Relaxed structures: Au3Cu

In Au3Cu, every Au atom was replaced by Zn, Pd, Ag or Hg. Each began in the structure of Au3Cu, and the atoms and the lattice relaxed within its symmetry.

Au3Cu (I4/mmm), relaxed in TM (VASP):
{"group": "I4/mmm", "cell": {"a": 3.976, "c": 7.978}, "sites": [["Au", "2b", 0, 0, 0.5], ["Au", "4d", 0, 0.5, 0.25], ["Cu", "2a", 0, 0, 0]]}

Zn3Cu (I4/mmm), relaxed in r2SCAN (our DFT code):
{"group": "I4/mmm", "cell": {"a": 3.747, "c": 7.456}, "sites": [["Cu", "2a", 0, 0, 0], ["Zn", "2b", 0, 0, 0.5], ["Zn", "4d", 0, 0.5, 0.25]]}

Zn3Cu (I4/mmm), relaxed in PBEsol (our DFT code):
{"group": "I4/mmm", "cell": {"a": 3.732, "c": 7.425}, "sites": [["Cu", "2a", 0, 0, 0], ["Zn", "2b", 0, 0, 0.5], ["Zn", "4d", 0, 0.5, 0.25]]}

Zn3Cu (I4/mmm), relaxed in r2SCAN+SOC (our DFT code):
{"group": "I4/mmm", "cell": {"a": 3.746, "c": 7.458}, "sites": [["Cu", "2a", 0, 0, 0], ["Zn", "2b", 0, 0, 0.5], ["Zn", "4d", 0, 0.5, 0.25]]}

Zn3Cu (I4/mmm), relaxed in HSE06 (our DFT code):
{"group": "I4/mmm", "cell": {"a": 3.788, "c": 7.668}, "sites": [["Cu", "2a", 0, 0, 0], ["Zn", "2b", 0, 0, 0.5], ["Zn", "4d", 0, 0.5, 0.25]]}

Ag3Cu (I4/mmm), relaxed in optB88-vdW (VASP):
{"group": "I4/mmm", "cell": {"a": 4.018, "c": 8.063}, "sites": [["Ag", "2b", 0, 0, 0.5], ["Ag", "4d", 0, 0.5, 0.25], ["Cu", "2a", 0, 0, 0]]}

Ag3Cu (I4/mmm), relaxed in TM (VASP):
{"group": "I4/mmm", "cell": {"a": 3.954, "c": 7.919}, "sites": [["Ag", "2b", 0, 0, 0.5], ["Ag", "4d", 0, 0.5, 0.25], ["Cu", "2a", 0, 0, 0]]}

Ag3Cu (I4/mmm), relaxed in r2SCAN+SOC (our DFT code):
{"group": "I4/mmm", "cell": {"a": 3.989, "c": 7.981}, "sites": [["Ag", "2b", 0, 0, 0.5], ["Ag", "4d", 0, 0.5, 0.25], ["Cu", "2a", 0, 0, 0]]}

Ag3Cu (I4/mmm), relaxed in HSE06 (our DFT code):
{"group": "I4/mmm", "cell": {"a": 4.029, "c": 8.079}, "sites": [["Ag", "2b", 0, 0, 0.5], ["Ag", "4d", 0, 0.5, 0.25], ["Cu", "2a", 0, 0, 0]]}

Hg3Cu (I4/mmm), unstable to distortion according to a learned potential, relaxed in r2SCAN (our DFT code):
{"group": "I4/mmm", "cell": {"a": 4.367, "c": 8.419}, "sites": [["Cu", "2a", 0, 0, 0], ["Hg", "2b", 0, 0, 0.5], ["Hg", "4d", 0, 0.5, 0.25]]}

Hg3Cu (I4/mmm), unstable to distortion according to a learned potential, relaxed in PBEsol (our DFT code):
{"group": "I4/mmm", "cell": {"a": 4.265, "c": 8.38}, "sites": [["Cu", "2a", 0, 0, 0], ["Hg", "2b", 0, 0, 0.5], ["Hg", "4d", 0, 0.5, 0.25]]}

Hg3Cu (I4/mmm), unstable to distortion according to a learned potential, relaxed in r2SCAN+SOC (our DFT code):
{"group": "I4/mmm", "cell": {"a": 4.312, "c": 8.427}, "sites": [["Cu", "2a", 0, 0, 0], ["Hg", "2b", 0, 0, 0.5], ["Hg", "4d", 0, 0.5, 0.25]]}

Hg3Cu (I4/mmm), unstable to distortion according to a learned potential, relaxed in HSE06 (our DFT code):
{"group": "I4/mmm", "cell": {"a": 4.354, "c": 8.537}, "sites": [["Cu", "2a", 0, 0, 0], ["Hg", "2b", 0, 0, 0.5], ["Hg", "4d", 0, 0.5, 0.25]]}

Zn3Cu (I4/mmm), held on the lattice of Au3Cu, relaxed in r2SCAN (our DFT code):
{"group": "I4/mmm", "cell": {"a": 4.002, "c": 8.067}, "sites": [["Cu", "2a", 0, 0, 0], ["Zn", "2b", 0, 0, 0.5], ["Zn", "4d", 0, 0.5, 0.25]]}

Zn3Cu (I4/mmm), held on the lattice of Au3Cu, relaxed in PBEsol (our DFT code):
{"group": "I4/mmm", "cell": {"a": 3.969, "c": 7.989}, "sites": [["Cu", "2a", 0, 0, 0], ["Zn", "2b", 0, 0, 0.5], ["Zn", "4d", 0, 0.5, 0.25]]}

Zn3Cu (I4/mmm), held on the lattice of Au3Cu, relaxed in r2SCAN+SOC (our DFT code):
{"group": "I4/mmm", "cell": {"a": 3.987, "c": 8.06}, "sites": [["Cu", "2a", 0, 0, 0], ["Zn", "2b", 0, 0, 0.5], ["Zn", "4d", 0, 0.5, 0.25]]}

Zn3Cu (I4/mmm), held on the lattice of Au3Cu, relaxed in HSE06 (our DFT code):
{"group": "I4/mmm", "cell": {"a": 4.0, "c": 8.158}, "sites": [["Cu", "2a", 0, 0, 0], ["Zn", "2b", 0, 0, 0.5], ["Zn", "4d", 0, 0.5, 0.25]]}
